Relaxed structures: LaYSc2O6

Biaxial strain was applied to LaYSc2O6 in the (0001) plane. Positive strain is tensile. The atoms and the rest of the lattice relaxed, so that the only stress is the imposed one.

LaYSc2O6 (P-3m1), unstable to distortion according to a learned potential, relaxed in LDA (GPAW):
{"group": "P-3m1", "cell": {"a": 3.612, "c": 12.043}, "sites": [["La", "1a", 0, 0, 0], ["O", "2c", 0, 0, 0.261], ["O", "2d", "1/3", "2/3", 0.0913], ["O", "2d", "1/3", "2/3", 0.424], ["Sc", "2d", "1/3", "2/3", 0.2591], ["Y", "1b", 0, 0, 0.5]]}

LaYSc2O6 (P-3m1), +0.75% biaxial strain in the (0001) plane, relaxed in LDA (GPAW):
{"group": "P-3m1", "cell": {"a": 3.639, "c": 11.944}, "sites": [["La", "1a", 0, 0, 0], ["O", "2c", 0, 0, 0.2616], ["O", "2d", "1/3", "2/3", 0.0905], ["O", "2d", "1/3", "2/3", 0.4249], ["Sc", "2d", "1/3", "2/3", 0.2594], ["Y", "1b", 0, 0, 0.5]]}

LaYSc2O6 (P-3m1), +1.5% biaxial strain in the (0001) plane, relaxed in LDA (GPAW):
{"group": "P-3m1", "cell": {"a": 3.666, "c": 11.846}, "sites": [["La", "1a", 0, 0, 0], ["O", "2c", 0, 0, 0.2621], ["O", "2d", "1/3", "2/3", 0.0897], ["O", "2d", "1/3", "2/3", 0.4259], ["Sc", "2d", "1/3", "2/3", 0.2596], ["Y", "1b", 0, 0, 0.5]]}

LaYSc2O6 (P-3m1), +2.25% biaxial strain in the (0001) plane, other dimensions held, relaxed in LDA (GPAW):
{"group": "P-3m1", "cell": {"a": 3.693, "c": 12.043}, "sites": [["La", "1a", 0, 0, 0], ["O", "2c", 0, 0, 0.262], ["O", "2d", "1/3", "2/3", 0.0902], ["O", "2d", "1/3", "2/3", 0.4249], ["Sc", "2d", "1/3", "2/3", 0.2595], ["Y", "1b", 0, 0, 0.5]]}
